Trigonal Mn2Ga2Ge from first principles

Mn2Ga2Ge was derived from Co2Ga2Ge (P-3m1) by replacing Co by Mn.

How was it computed?
Structure relaxed by r2SCAN in our DFT code. Also run on that structure: PBEsol+SOC (VASP). Relaxed separately: the hybrid HSE06 (our DFT code) and PBEsol (our DFT code).

Computing times, on virtual CPUs of a shared AMD EPYC server
Method | k-points | One run
r2SCAN (our DFT code) | 11×11×8 | 77 s on 1 CPU
PBEsol (our DFT code) | 11×11×8 | 45 s on 1 CPU
PBEsol+SOC (VASP) | 11×11×8 | not given
TM (VASP) | 11×11×8 | not given
r2SCAN+rVV10 (our DFT code) | 11×11×8 | 41 s on 1 CPU
HSE06 (our DFT code) | 9×9×7 | 28 s on 12 CPUs
PBEsol+DMFT (w2dynamics) | 14×14×10 | not given
One run is the wall time to compute the 5-atom cell from scratch, at fixed geometry with those k-points, plus any analysis of its bands, orbitals and charges, which differs between methods. DMFT's k-points and times are for primitive cells, which can have fewer atoms, and one run covers its bands and all the iterations of its loop.

r2SCAN tends to overstate a metal's moments. The formation energy's elemental references include antiferromagnetic fcc Mn. HSE06 tends to make a metal's bands too wide and its moments too large, so a GGA is often nearer to measurement. The density of states is a broadened average over interpolated bands, and can be 20% or more from the value at the Fermi level itself. The spins were started parallel, and another order may lie lower.

Where are the atoms?
data_Mn2Ga2Ge
_symmetry_space_group_name_H-M 'P-3m1'
_symmetry_Int_Tables_number 164
_cell_length_a 4.159
_cell_length_b 4.159
_cell_length_c 5.09
_cell_angle_alpha 90
_cell_angle_beta 90
_cell_angle_gamma 120
loop_
_atom_site_label
_atom_site_fract_x
_atom_site_fract_y
_atom_site_fract_z
Mn1 0.3333 0.6667 0.1173
Ga1 0.6667 0.3333 0.3823
Ge1 0 0 0

What does the calculation predict?
Property | r2SCAN | HSE06 | PBEsol | PBEsol+SOC
Formation energy (eV/atom) | −0.091 | n/a | −0.126 | n/a
Spin moment per atom (μB) | 1.03 | 1.56 | 0.75 | 0.84
Volume per atom (Å³) | 15.25 | n/a | 14.38 | n/a
Bulk modulus (GPa) | n/a | n/a | 122 | n/a
Density of states at E_F (states/eV per atom) | 0.56 | 0.30 | 0.62 | 0.60
Shear modulus (GPa) | n/a | n/a | 61 | n/a

It has no band gap in r2SCAN, and the states at the Fermi level are mainly Mn d. It has none in HSE06 either. The machine-learned potential SevenNet-0 disagrees on the shear modulus, giving 21 GPa. Dynamical mean-field theory (PBEsol+DMFT in w2dynamics; U = 6 eV and J = 0.76 eV on Mn d) describes the paramagnet at 600 K. Such results depend on U and J. The paramagnet is a bad metal, in which d electrons of Mn scatter too strongly to form quasiparticles, so it has no mass enhancement. It has unscreened d moments of up to 2.1 μB.

What is known of its stability?
At 0 K, r2SCAN finds no imaginary vibration at the zone centre.